Zr6CB5 (C2/m)

Zr6CB5 was built from Ti6CN5 (C2/m; itself made from TiN by substitution) by replacing Ti by Zr, then replacing N by B.

How was it computed?
Structure relaxed by PBEsol in the program VASP. Relaxed separately: the machine-learned potential SevenNet-l3i5.

Computing times, on virtual CPUs of a shared server
Method | k-points | One run
PBEsol (VASP) | 6×6×6 | 2.9 min on 4 CPUs
SevenNet-l3i5 | n/a | 1.2 s on 1 CPU
One run is the wall time to compute the 12-atom cell from scratch, at fixed geometry with those k-points, plus any analysis of its bands, orbitals and charges, which differs between methods.

The density of states is a broadened average over interpolated bands, and can be 20% or more from the value at the Fermi level itself. The formation energy's elemental references include diamond-cubic C.

Where are the atoms?
The crystal is monoclinic, C2/m (No. 12), with a = 5.913 Å, b = 10.221 Å, c = 5.926 Å, β = 109.3°. Its sites are C 2c (0, 0, 1/2); B 2b (0, 1/2, 0), 4g (0, 0.1669, 0), 4h (0, 0.3335, 1/2); Zr 4i (0.242, 0, 0.260), 8j (0.257, 0.3380, 0.256).

What is known of its stability?
At 0 K, SevenNet-l3i5 finds no imaginary vibration at the zone centre.

What does the calculation predict?
Formation energy (eV/atom): PBEsol gives −0.501, SevenNet-l3i5 gives −0.474
Volume per atom (Å³): PBEsol gives 14.08, SevenNet-l3i5 gives 14.46
Bulk modulus (GPa): SevenNet-l3i5 gives 184
Density of states within 0.4 eV of E_F (states/eV per atom): PBEsol gives 0.49

It has no band gap in PBEsol, and the states at the Fermi level are mainly Zr d and B p.